Computed properties of BeCdSnPbAs4 (I-4)

This crystal was built from BeCdSn2As4 (I-42m) by replacing 50% of the Sn by Pb in an ordered pattern.

Method
Structure relaxed by r2SCAN in the program VASP. Relaxed separately: PBEsol (Quantum ESPRESSO), the machine-learned potential MACE-MPA-0 and TPSS (VASP).

Computing times, on virtual CPUs of a shared Intel Xeon server
Method | k-points | One run
r2SCAN (VASP) | 8×8×8 | not given
r2SCAN (GPAW) | 8×8×8 | 5.6 min on 8 CPUs
PBEsol (Quantum ESPRESSO) | 8×8×8 | not given
TPSS (VASP) | 8×8×8 | not given
HSE06 (VASP) | 8×8×8 | not given
SOGGA11-X (VASP) | 5×5×5 | not given
MACE-MPA-0 | n/a | under 1 s on 1 CPU
One run is the wall time to compute the 8-atom cell from scratch, at fixed geometry with those k-points, plus any analysis of its bands, orbitals and charges, which differs between methods. HSE06 (VASP) takes its exact exchange from every second k-point along each axis.

Structure
data_BeCdSnPbAs4
_symmetry_space_group_name_H-M 'I-4'
_symmetry_Int_Tables_number 82
_cell_length_a 5.977
_cell_length_b 5.977
_cell_length_c 11.535
_cell_angle_alpha 90
_cell_angle_beta 90
_cell_angle_gamma 90
loop_
_atom_site_label
_atom_site_fract_x
_atom_site_fract_y
_atom_site_fract_z
Be1 0 0 0
As1 0.2687 0.2829 0.3915
Cd1 0 0 0.5
Pb1 0.5 0 0.25
Sn1 0 0.5 0.25

Be has 4 As at 2.27 Å; Cd has 4 As at 2.65 Å; Sn has 4 As at 2.63 Å.

Properties
Method | Formation energy (eV/atom) | Volume per atom (Å³) | Bulk modulus (GPa)
r2SCAN | −0.153 | 25.76 | n/a
PBEsol | −0.037 | 25.29 | n/a
MACE-MPA-0 | −0.061 | 26.43 | 55
TPSS | n/a | 26.29 | n/a

It has no band gap in r2SCAN. SOGGA11-X typically makes a semiconductor's gap 1.6 eV too wide. The hybrid SOGGA11-X in the program VASP disagrees on the band gap, giving 1.45 eV.

Stability
At 0 K, MACE-MPA-0 finds no imaginary vibration in a supercell of 64 atoms.